Relaxed structures: Cu

Films of Cu with (0001) faces were cut to different thicknesses. Each has the bulk's composition, and bare surfaces. The in-plane lattice was held at the bulk's, and all atoms relaxed.

The (0001) surface of Cu (P63/mmc), 4.1 Å film, relaxed in PBEsol (VASP):
2
Lattice="2.5234 0 0 -1.2617 2.1853 0 0 0 15.0584" pbc="T T F"
Cu 1.262 0.728 6.51
Cu 0 1.457 8.548
